Computed properties of Cu4GaTaO8 (I-4m2)

This crystal was modelled from Cu4GaVO8 (I-4m2; itself made from GeCu2O4 by substitution) by replacing V by Ta.

Method
We optimised the atoms and lattice with plane-wave PBEsol in our DFT code, keeping the symmetry. For comparison we relaxed it with the machine-learned potential PET-OMat-S and r2SCAN (our DFT code).

Computing times, on virtual CPUs of a shared Intel Xeon (Granite Rapids) server
Method | k-points | One run
PBEsol (our DFT code) | 7×7×7 | 2.1 min on 4 CPUs
r2SCAN (our DFT code) | 7×7×7 | 2 min on 6 CPUs
HSEsol (our DFT code) | 4×4×4 | 2.6 min on 8 CPUs
PET-OMat-S | n/a | under 1 s on 1 CPU
One run is the wall time to compute the 14-atom cell from scratch, at fixed geometry with those k-points, plus any analysis of its bands, orbitals and charges, which differs between methods.

Bulk Cu4GaTaO8 was computed with parallel spins. At its relaxed geometry under PBEsol, the lower of two antiparallel starts ends within 15 meV per magnetic atom, so the true order is left open. A review of the runs doubts the spin moment per atom from LDA (SIESTA), as the run may have ended in a false, metastable or unconverged electronic or spin state.

Structure
The crystal is tetragonal (I-4m2). Its primitive cell in POSCAR format:
Cu4GaTaO8
1.0
-2.816 2.816 5.0748
2.816 -2.816 5.0748
2.816 2.816 -5.0748
O Ta Cu Ga
8 1 4 1
Direct
0.6251 0.8584 0.7667
0.1416 0.9083 0.7667
0.1416 0.3749 0.2333
0.124 0.3894 0.7346
0.6548 0.3894 0.2654
0.6106 0.3452 0.7346
0.0917 0.8584 0.2333
0.6106 0.876 0.2654
0.25 0.75 0.5
0.8679 0.1234 0.7445
0.8766 0.6212 0.7445
0.8766 0.1321 0.2555
0.3788 0.1234 0.2555
0.5 0.5 0

Stability
At 0 K, PET-OMat-S finds no imaginary vibration at the zone centre.

Properties
Method | Band gap (eV) | Formation energy (eV/atom) | Spin moment per atom (μB) | Volume per atom (Å³)
PBEsol | 0.00 | −1.246 | 0.27 | 11.50
PET-OMat-S | n/a | n/a | n/a | 12.14
r2SCAN | 0.85 | −1.468 | 0.29 | 11.43

It has no band gap in PBEsol, and the states at the Fermi level are mainly Cu d and O p. Local-orbital LDA in the program SIESTA disagrees on the spin moment per atom, giving 0.00 μB.